Relaxed structures: ZrSn3Se8

Sheets with different numbers of (100) layers were taken from layered ZrSn3Se8, stacked as in the bulk. Indices refer to the conventional cell of the ordered crystal (P2/m). On the hexagonal axes of the simpler crystal in which Zr and Sn aren't told apart, (100) is of the type {0001}. Each sheet stands free in vacuum, and its atoms and in-plane lattice relaxed.

ZrSn3Se8 (P2/m), relaxed in HSE06+D3 (VASP):
{"group": "P2/m", "cell": {"a": 6.383, "b": 7.627, "c": 6.606, "beta": 90.3}, "sites": [["Se", "2m", 0.2466, 0, 0.1655], ["Se", "2n", 0.2414, 0.5, 0.1702], ["Se", "4o", 0.247, 0.2496, 0.6676], ["Sn", "1f", 0, 0.5, 0.5], ["Sn", "2i", 0, 0.2484, 0], ["Zr", "1c", 0, 0, 0.5]]}

ZrSn3Se8 (P2/m), relaxed in r2SCAN+D3(BJ)-ATM (our DFT code):
{"group": "P2/m", "cell": {"a": 6.296, "b": 7.654, "c": 6.633, "beta": 90.35}, "sites": [["Se", "2m", 0.2511, 0, 0.1662], ["Se", "2n", 0.247, 0.5, 0.1702], ["Se", "4o", 0.2517, 0.2493, 0.6673], ["Sn", "1f", 0, 0.5, 0.5], ["Sn", "2i", 0, 0.2485, 0], ["Zr", "1c", 0, 0, 0.5]]}

A sheet of ZrSn3Se8 (P2/m), 1 layer, relaxed in HSE06+D3 (VASP):
12
Lattice="6.6041 0 0 0 7.6296 0 0 0 16.2288" pbc="T T F"
Se 1.083 0 6.534
Se 4.404 1.904 6.537
Se 4.404 5.725 6.537
Se 1.118 3.815 6.57
Zr 3.302 0 8.114
Sn 0 1.894 8.114
Sn 3.302 3.815 8.114
Sn 0 5.735 8.114
Se 5.521 0 9.695
Se 2.2 1.904 9.692
Se 5.486 3.815 9.658
Se 2.2 5.725 9.692

A sheet of ZrSn3Se8 (P2/m), 1 layer, relaxed in rVV10 (our DFT code):
12
Lattice="6.7436 0 0 0 7.7763 0 0 0 16.2288" pbc="T T F"
Se 1.132 0 6.489
Se 4.481 1.917 6.493
Se 1.141 3.888 6.514
Se 4.481 5.859 6.493
Zr 3.372 0 8.114
Sn 0 1.925 8.114
Sn 3.372 3.888 8.114
Sn 0 5.851 8.114
Se 5.612 0 9.739
Se 2.263 1.917 9.735
Se 5.602 3.888 9.715
Se 2.263 5.859 9.735

A sheet of ZrSn3Se8 (P2/m), 1 layer, relaxed in r2SCAN+D3(BJ) (our DFT code):
12
Lattice="6.6212 0 0 0 7.6465 0 0 0 16.2288" pbc="T T F"
Se 1.087 0 6.527
Se 4.414 1.907 6.53
Se 4.414 5.739 6.53
Se 1.121 3.823 6.557
Zr 3.311 0 8.114
Sn 0 1.899 8.114
Sn 3.311 3.823 8.114
Sn 0 5.748 8.114
Se 5.534 0 9.702
Se 2.207 1.907 9.698
Se 5.5 3.823 9.672
Se 2.207 5.739 9.698

A sheet of ZrSn3Se8 (P2/m), 1 layer, relaxed in r2SCAN+D3(BJ)-ATM (our DFT code):
12
Lattice="6.6234 0 0 0 7.6489 0 0 0 16.2288" pbc="T T F"
Se 1.087 0 6.528
Se 4.415 1.908 6.531
Se 4.415 5.741 6.531
Se 1.121 3.824 6.558
Zr 3.312 0 8.114
Sn 0 1.899 8.114
Sn 3.312 3.824 8.114
Sn 0 5.749 8.114
Se 5.536 0 9.701
Se 2.208 1.908 9.697
Se 5.502 3.824 9.671
Se 2.208 5.741 9.697

A sheet of ZrSn3Se8 (P2/m), 2 layers, relaxed in HSE06+D3 (VASP):
24
Lattice="6.6048 0 0 0 7.6266 0 0 0 22.3225" pbc="T T F"
Se 1.11 0 6.375
Se 4.443 1.914 6.385
Se 1.156 3.813 6.431
Se 4.443 5.712 6.385
Zr 3.331 0 7.921
Sn 0.036 1.894 7.975
Sn 3.336 3.813 7.98
Sn 0.036 5.732 7.975
Se 5.545 0 9.53
Se 2.242 1.892 9.539
Se 5.525 3.813 9.516
Se 2.242 5.734 9.539
Se 1.129 0 12.792
Se 4.432 1.892 12.784
Se 1.149 3.813 12.807
Se 4.432 5.734 12.784
Sn 0.032 1.894 14.347
Sn 3.338 3.813 14.343
Sn 0.032 5.732 14.347
Zr 3.342 0 14.402
Se 5.564 0 15.947
Se 2.23 1.914 15.937
Se 5.518 3.813 15.892
Se 2.23 5.712 15.937

A sheet of ZrSn3Se8 (P2/m), 2 layers, relaxed in rVV10 (our DFT code):
24
Lattice="6.7781 0 0 0 7.8083 0 0 0 22.3225" pbc="T T F"
Se 1.107 0 6.441
Se 4.559 1.994 6.486
Se 4.559 5.815 6.486
Se 1.168 3.904 6.574
Zr 3.393 0 7.802
Sn 0.042 1.938 8.192
Sn 3.386 3.904 8.21
Sn 0.042 5.87 8.192
Se 5.597 0 9.672
Se 2.339 1.844 9.706
Se 2.339 5.964 9.706
Se 5.661 3.904 9.773
Se 1.188 3.904 12.55
Se 4.51 1.844 12.616
Se 4.51 5.964 12.616
Se 1.252 0 12.65
Sn 0.029 1.938 14.131
Sn 3.462 3.904 14.112
Sn 0.029 5.87 14.131
Zr 3.456 0 14.52
Se 5.681 3.904 15.748
Se 2.29 1.994 15.837
Se 2.29 5.815 15.837
Se 5.742 0 15.881

A sheet of ZrSn3Se8 (P2/m), 2 layers, relaxed in r2SCAN+D3(BJ)-ATM (our DFT code):
24
Lattice="6.6309 0 0 0 7.6479 0 0 0 22.3225" pbc="T T F"
Se 1.131 0 6.446
Se 4.411 1.876 6.427
Se 1.148 3.824 6.419
Se 4.411 5.772 6.427
Sn 0.004 1.902 7.961
Sn 3.345 3.824 7.966
Sn 0.004 5.746 7.961
Zr 3.353 0 8.147
Se 5.538 3.824 9.533
Se 5.581 0 9.613
Se 2.208 1.936 9.592
Se 2.208 5.712 9.592
Se 1.119 0 12.71
Se 4.493 1.936 12.73
Se 4.493 5.712 12.73
Se 1.162 3.824 12.79
Zr 3.347 0 14.175
Sn 0.065 1.902 14.362
Sn 3.355 3.824 14.357
Sn 0.065 5.746 14.362
Se 5.569 0 15.876
Se 2.289 1.876 15.896
Se 5.552 3.824 15.903
Se 2.289 5.772 15.896
